Relaxed structures: YNiGa

Films of YNiGa with (010) faces were cut to different thicknesses. Each has the bulk's composition, and bare surfaces. The in-plane lattice was held at the bulk's, and all atoms relaxed.

YNiGa (Pnma), relaxed in r2SCAN:
{"group": "Pnma", "cell": {"a": 6.913, "b": 4.294, "c": 7.205}, "sites": [["Ga", "4c", 0.1818, 0.25, 0.4177], ["Ni", "4c", 0.2018, 0.75, 0.5891], ["Y", "4c", 0.0166, 0.25, 0.8011]]}

The (010) surface of YNiGa (Pnma), 4.2 Å film, relaxed in r2SCAN:
12
Lattice="7.2173 0 0 0 6.9114 0 0 0 15.1235" pbc="T T F"
Y 2.514 3.246 6.382
Y 1.095 6.701 6.382
Ga 5.98 2.308 6.454
Ga 4.846 5.764 6.454
Ni 4.115 1.082 7.134
Ni 6.711 4.538 7.134
Ni 0.506 2.374 7.989
Ni 3.103 5.829 7.989
Y 6.122 0.21 8.742
Ga 2.371 1.148 8.67
Y 4.704 3.666 8.742
Ga 1.238 4.603 8.67

The (010) surface of YNiGa (Pnma), 4.2 Å film, relaxed in PBEsol:
12
Lattice="7.1917 0 0 0 6.8086 0 0 0 15.1235" pbc="T T F"
Ga 5.993 2.237 6.399
Y 2.437 3.214 6.435
Ga 4.794 5.642 6.399
Y 1.159 6.618 6.435
Ni 4.075 1.069 7.088
Ni 6.713 4.473 7.088
Ni 0.479 2.335 8.036
Ni 3.117 5.74 8.036
Y 6.033 0.191 8.689
Ga 2.397 1.167 8.725
Y 4.755 3.595 8.689
Ga 1.199 4.571 8.725

The (010) surface of YNiGa (Pnma), 6.4 Å film, relaxed in r2SCAN:
18
Lattice="7.2173 0 0 0 6.9114 0 0 0 17.2471" pbc="T T F"
Ga 6.697 2.42 6.456
Ga 4.129 5.875 6.456
Ni 4.491 1.379 6.637
Y 2.354 3.274 6.561
Ni 6.335 4.834 6.637
Y 1.255 6.73 6.561
Y 5.833 0.129 8.624
Ga 3.05 1.09 8.624
Ni 0.806 1.99 8.624
Y 4.993 3.585 8.624
Ga 0.559 4.546 8.624
Ni 2.803 5.445 8.624
Ni 4.491 1.379 10.61
Ni 6.335 4.834 10.61
Y 2.354 3.274 10.686
Y 1.255 6.73 10.686
Ga 6.697 2.42 10.792
Ga 4.129 5.875 10.792

The (010) surface of YNiGa (Pnma), 6.4 Å film, relaxed in PBEsol:
18
Lattice="7.1917 0 0 0 6.8086 0 0 0 17.2471" pbc="T T F"
Ga 6.679 2.391 6.473
Ga 4.108 5.795 6.473
Y 2.353 3.219 6.594
Y 1.243 6.624 6.594
Ni 4.474 1.389 6.654
Ni 6.313 4.793 6.654
Y 5.814 0.124 8.624
Ga 3.045 1.051 8.624
Ni 0.794 1.924 8.624
Y 4.973 3.528 8.624
Ga 0.551 4.455 8.624
Ni 2.802 5.328 8.624
Ni 4.474 1.389 10.593
Ni 6.313 4.793 10.593
Y 2.353 3.219 10.653
Y 1.243 6.624 10.653
Ga 6.679 2.391 10.774
Ga 4.108 5.795 10.774

The (010) surface of YNiGa (Pnma), 8.5 Å film, relaxed in r2SCAN:
24
Lattice="7.2173 0 0 0 6.9114 0 0 0 19.3706" pbc="T T F"
Ga 6.956 3.251 6.377
Ga 3.87 6.707 6.377
Y 0.776 0.327 6.511
Y 2.832 3.782 6.511
Ni 5.09 1.821 6.854
Ni 5.736 5.277 6.854
Ga 3.053 1.408 8.322
Ga 0.556 4.864 8.322
Ni 0.544 2.109 8.447
Ni 3.064 5.565 8.447
Y 5.622 0.095 9
Y 5.204 3.551 9
Y 2.013 3.361 10.37
Y 1.595 6.816 10.37
Ni 4.153 1.346 10.924
Ni 6.673 4.802 10.924
Ga 6.661 2.047 11.049
Ga 4.165 5.503 11.049
Ni 1.481 1.634 12.516
Ni 2.128 5.09 12.516
Y 4.385 3.129 12.859
Y 6.441 6.585 12.859
Ga 3.347 0.205 12.994
Ga 0.261 3.66 12.994

The (010) surface of YNiGa (Pnma), 8.5 Å film, relaxed in PBEsol:
24
Lattice="7.1917 0 0 0 6.8086 0 0 0 19.3706" pbc="T T F"
Ga 6.965 3.212 6.383
Ga 3.823 6.616 6.383
Y 0.763 0.316 6.537
Y 2.833 3.72 6.537
Ni 5.095 1.793 6.873
Ni 5.693 5.198 6.873
Ga 3.036 1.384 8.345
Ga 0.56 4.788 8.345
Ni 0.528 2.079 8.487
Ni 3.068 5.483 8.487
Y 5.612 0.091 8.994
Y 5.176 3.495 8.994
Y 2.016 3.314 10.377
Y 1.58 6.718 10.377
Ni 4.124 1.325 10.883
Ni 6.663 4.73 10.883
Ga 6.631 2.021 11.026
Ga 4.156 5.425 11.026
Ni 1.499 1.611 12.498
Ni 2.097 5.015 12.498
Y 4.359 3.088 12.833
Y 6.429 6.492 12.833
Ga 3.369 0.192 12.988
Ga 0.227 3.597 12.988
